Na2HgBr4 (Cmmm)

The starting structure is a calculated one, made by putting other elements into a structure from the Materials Project or the Crystallography Open Database and relaxing it with the learned potential PET-OMat.

The geometry is from r2SCAN (our DFT code, 500 eV cutoff) under symmetry constraints. Single-point runs followed with the hybrid HSE06 (Quantum ESPRESSO). Values from PBEsol (our DFT code) follow a separate relaxation.

Computing times, on virtual CPUs of a shared Intel Xeon server
Method | k-points | One run
r2SCAN (our DFT code) | 4×4×6 | 56 s on 1 CPU
PBEsol (our DFT code) | 4×4×6 | 32 s on 1 CPU
SCAN (VASP) | 4×4×6 | not given
Hartree-Fock (VASP) | 2×2×3 | not given
HSE06 (Quantum ESPRESSO) | 2×2×3 | not given
HSE06+BSE (VASP) | 4×4×7 | not given
One run is the wall time to compute the 7-atom cell from scratch, at fixed geometry with those k-points, plus any analysis of its bands, orbitals and charges, which differs between methods. The time of a method with +BSE in its name includes its semilocal bands and screening, but not the run whose gap it borrows.

Spin-orbit coupling is left out of the properties listed below, though the crystal holds Hg. The formation energy's elemental references include the Br2 molecule.

Band gap (eV): r2SCAN gives 2.34, HSE06 gives 2.84, PBEsol gives 1.94
Formation energy (eV/atom): r2SCAN gives −1.364, PBEsol gives −1.209
Volume per atom (Å³): r2SCAN gives 29.58, PBEsol gives 29.28
Mean static permittivity: r2SCAN gives 7.5, PBEsol gives 7.6
Bulk modulus (GPa): PBEsol gives 14

In r2SCAN the gap is direct; the valence edge is mainly Br p; the conduction edge is mainly Hg s and Br p. Hartree-Fock typically makes a semiconductor's gap 5.9 eV too wide. Hartree-Fock in the program VASP disagrees on the band gap, giving 9.65 eV. The machine-learned potential PET-OMAD-S+D3(BJ) disagrees on the volume per atom, giving 26.98 Å³. Excitons were added by the Bethe-Salpeter equation (HSE06+BSE, in VASP), on r2SCAN bands moved rigidly to the gap of HSE06. In tests, such excitons' binding energies lay 10 to 90% above those of published calculations. The ions are held still. In a polar crystal their screening weakens the real binding, at times severalfold if it is well under 1 eV. In HSE06+BSE, the lowest direct exciton's binding energy is 0.95 eV. The binding energy counts from the smallest direct gap, and that exciton is dark or weak.

At 0 K, r2SCAN finds no imaginary vibration at the zone centre.

{"space_group": "Cmmm (No. 65)", "abc_angstrom": [8.427, 11.864, 4.143], "angles": [90, 90, 90], "sites": [["Na", "4e", 0.25, 0.25, 0], ["Br", "4g", 0.2669, 0, 0], ["Br", "4j", 0, 0.261, 0.5], ["Hg", "2c", 0, 0.5, 0.5]]}